HfWO5 (Amm2)

HfWO5 was derived from TiWO5 (Pm; itself made from Ta2O5 by substitution) by replacing Ti by Hf.

Structure relaxed by PBE in a DFT program. Also run on that structure: the hybrid HSEsol. Relaxed separately: the machine-learned potential SevenNet-0 and r2SCAN.

Computing times, on virtual CPUs of a shared Intel Xeon (Granite Rapids) server
Method | k-points | One run
PBE | 9×9×9 | 3.5 min on 1 CPU
r2SCAN | 9×9×9 | 3.1 min on 1 CPU
HSEsol | 5×5×5 | 94 s on 4 CPUs
SevenNet-0 | n/a | under 1 s on 1 CPU
One run is the wall time to compute the 7-atom cell from scratch, at fixed geometry with those k-points, plus any analysis of its bands, orbitals and charges, which differs between methods.

A machine-learned potential finds that this structure, once disturbed, distorts and gains at least 7 meV per atom. Spin-orbit coupling is left out of the properties listed below, though the crystal holds W.

The crystal is orthorhombic (Amm2). Its primitive cell in extended XYZ format, in Å:
7
Lattice="0 -3.8607 0 0 0 3.8642 -6.7723 1.9304 0" pbc="T T T"
O -5.045 -0.965 1.932
O -1.356 -0.965 1.932
O -6.152 0.965 0
O -1.092 -2.896 0
O -3.214 -0.965 0
Hf -5.404 -0.965 0
W -1.44 -0.965 0

Hf has 6 O at 1.97 to 2.46 Å; W has 6 O at 1.77 to 2.06 Å.

Property | Method and value
Band gap (eV) | PBE gives 0.04, HSEsol gives 1.01, r2SCAN gives 0.29
Formation energy (eV/atom) | PBE gives −2.591, r2SCAN gives −2.793
Volume per atom (Å³) | PBE gives 14.43, SevenNet-0 gives 14.60, r2SCAN gives 14.09

At 0 K, SevenNet-0 finds it unstable, with imaginary vibration at the zone centre (down to 85i cm⁻¹).